Relaxed structures: Ge4SSe2Te

One point defect at a time was put into Ge4SSe2Te: Te-on-S antisite; Te vacancy. The perfect cell has 32 atoms. Its lattice was held, and the atoms relaxed.

Ge4SSe2Te (Pm), relaxed in rev-vdW-DF2 (VASP):
{"group": "Pm", "cell": {"a": 4.468, "b": 3.919, "c": 11.013, "beta": 90.65}, "sites": [["Ge", "1a", 0.1053, 0, 0.8623], ["Ge", "1a", 0.3766, 0, 0.3926], ["Ge", "1b", 0.6333, 0.5, 0.618], ["Ge", "1b", 0.9213, 0.5, 0.1297], ["S", "1a", 0.9837, 0, 0.646], ["Se", "1b", 0.4925, 0.5, 0.8453], ["Se", "1b", 0.9958, 0.5, 0.363], ["Te", "1a", 0.4914, 0, 0.143]]}

A neutral Te-on-S antisite in Ge4SSe2Te (Pm), 32-atom cell, relaxed in rev-vdW-DF2 (VASP):
32
Lattice="8.9361 0 0.0523 4.4681 -7.837 0.0261 4.4074 0 -10.9872" pbc="T T T"
Ge 9.221 -5.878 -9.574
Ge 13.692 -5.878 -9.516
Ge 9.224 -1.959 -9.543
Ge 13.689 -1.96 -9.548
Te 11.15 0 -9.451
Te 6.677 -3.919 -9.428
Te 11.145 -3.918 -9.402
Te 6.668 0 -9.367
Se 8.915 -5.871 -7.015
Se 4.446 -1.966 -7.041
Se 8.922 -1.963 -6.973
Se 13.39 -5.874 -6.947
Ge 7.214 -3.921 -6.677
Ge 11.682 -3.916 -6.65
Ge 2.742 0 -6.739
Ge 7.243 0 -6.612
Ge 10.677 -5.681 -4.155
Ge 6.209 -2.156 -4.181
Ge 6.104 -5.902 -4.141
Ge 10.572 -1.935 -4.115
Te 4.434 0 -3.938
S 9.004 0 -3.867
S 4.535 -3.942 -3.848
S 9.003 -3.895 -3.821
Se 6.774 -1.979 -1.676
Se 11.243 -5.858 -1.649
Se 6.644 -5.849 -1.605
Se 2.176 -1.988 -1.632
Ge 8.489 0 -1.482
Ge 4.003 -3.904 -1.449
Ge 8.471 -3.933 -1.423
Ge 3.817 0 -1.231

A neutral Te vacancy in Ge4SSe2Te (Pm), 32-atom cell, relaxed in rev-vdW-DF2 (VASP):
31
Lattice="8.9361 0 0.0523 4.4681 -7.837 0.0261 4.4074 0 -10.9872" pbc="T T T"
Ge 13.644 -5.886 -9.484
Ge 9.176 -1.951 -9.51
Ge 9.617 -6.327 -9.413
Te 11.13 -3.959 -9.41
Te 6.662 -3.878 -9.436
Ge 5.149 -1.51 -9.439
Te 11.158 0 -9.281
Ge 6.844 0 -7.087
Se 13.201 -5.952 -6.97
Se 8.962 -5.876 -6.981
Se 4.494 -1.961 -7.007
Se 8.733 -1.885 -6.996
Ge 7.154 -3.894 -6.715
Ge 11.622 -3.943 -6.689
Ge 2.807 0 -6.596
Ge 6.044 -5.894 -4.144
Ge 10.612 -5.879 -4.111
Ge 6.144 -1.958 -4.137
Ge 10.512 -1.943 -4.118
S 4.515 -3.91 -3.88
S 8.983 -3.927 -3.854
S 4.57 0 -3.854
S 8.929 0 -3.823
Se 2.268 -1.939 -1.661
Se 6.736 -5.898 -1.635
Se 11.196 -5.868 -1.592
Se 6.728 -1.969 -1.618
Ge 4.01 -3.911 -1.5
Ge 8.478 -3.926 -1.474
Ge 4.017 0 -1.492
Ge 8.458 0 -1.437
